LiMgSc8Cd2Zn4 (P2/m)

LiMgSc8Cd2Zn4 was derived from MgSc4AgZn2 (R-3m) by replacing 50% of the Mg by Li in an ordered pattern, then replacing Ag by Cd.

We optimised the atoms and lattice with plane-wave r2SCAN in VASP, keeping the symmetry. We then ran N12 (VASP) on the result. For comparison we relaxed it with PBEsol (VASP) and the machine-learned potential PET-OMat-S.

Computing times, on virtual CPUs of a shared Intel Xeon server
Method | k-points | One run
r2SCAN (VASP) | 7×4×4 | 5.9 min on 16 CPUs
PBEsol (VASP) | 7×4×4 | 2.5 min on 12 CPUs
N12 (VASP) | 7×4×4 | 39 min on 4 CPUs
PET-OMat-S | n/a | under 1 s on 1 CPU
One run is the wall time to compute the 16-atom cell from scratch, at fixed geometry with those k-points, plus any analysis of its bands, orbitals and charges, which differs between methods.

N12 is a nonseparable gradient functional of the Minnesota family, fitted to molecules and solids. The density of states is a broadened average over interpolated bands, and can be 20% or more from the value at the Fermi level itself.

Property | Method and value
Formation energy (eV/atom) | r2SCAN gives −0.269, PBEsol gives −0.239, PET-OMat-S gives −0.235
Volume per atom (Å³) | r2SCAN gives 20.17, PBEsol gives 19.55, PET-OMat-S gives 20.43
Bulk modulus (GPa) | PET-OMat-S gives 61
Density of states within 0.4 eV of E_F (states/eV per atom) | r2SCAN gives 0.84, PBEsol gives 0.98, N12 gives 1.02

It has no band gap in r2SCAN, and the states at the Fermi level are mainly Sc d.

At 0 K, PET-OMat-S finds no imaginary vibration in a supercell of 32 atoms.

The crystal is monoclinic (P2/m). Its primitive cell in POSCAR format:
LiMgSc8Cd2Zn4
1.0
-2.4162 -4.1849 0
-7.279 4.2025 0.0276
2.449 -1.4139 -7.9552
Li Mg Sc Zn Cd
1 1 8 4 2
Direct
0 0 0
0.5 0.5 0
0 0.8785 0.6297
0.5 0.3728 0.6229
0 0.1215 0.3703
0.5 0.6272 0.3771
0.5 0.1188 0.8752
0 0.632 0.8739
0.5 0.8812 0.1248
0 0.368 0.1261
0 0.7427 0.2346
0.5 0.247 0.238
0 0.2573 0.7654
0.5 0.753 0.762
0.5 0 0.5
0 0.5 0.5